Relaxed structures: Mn5W

In Mn5W, every Mn atom was replaced by Cr, Nb or Mo. Each began in the structure of Mn5W, and the atoms and the lattice relaxed within its symmetry.

Mn5W (C2/m), spin-polarized, relaxed in PBEsol (doubtful):
{"group": "C2/m", "cell": {"a": 8.711, "b": 3.032, "c": 5.508, "beta": 107.92}, "sites": [["Mn", "2a", 0, 0, 0], ["Mn", "4i", 0.1702, 0.5, 0.324], ["Mn", "4i", 0.172, 0.5, 0.8472], ["W", "2c", 0, 0, 0.5]]}

Mo5W (C2/m), relaxed in PBEsol (doubtful):
{"group": "C2/m", "cell": {"a": 9.915, "b": 3.131, "c": 6.27, "beta": 108.44}, "sites": [["Mo", "2a", 0, 0, 0], ["Mo", "4i", 0.1665, 0.5, 0.8336], ["Mo", "4i", 0.167, 0.5, 0.3331], ["W", "2c", 0, 0, 0.5]]}

Mo5W (C2/m), held on the lattice of Mn5W, relaxed in PBEsol (doubtful):
{"group": "C2/m", "cell": {"a": 8.711, "b": 3.032, "c": 5.508, "beta": 107.92}, "sites": [["Mo", "2a", 0, 0, 0], ["Mo", "4i", 0.1669, 0.5, 0.8347], ["Mo", "4i", 0.1677, 0.5, 0.3325], ["W", "2c", 0, 0, 0.5]]}
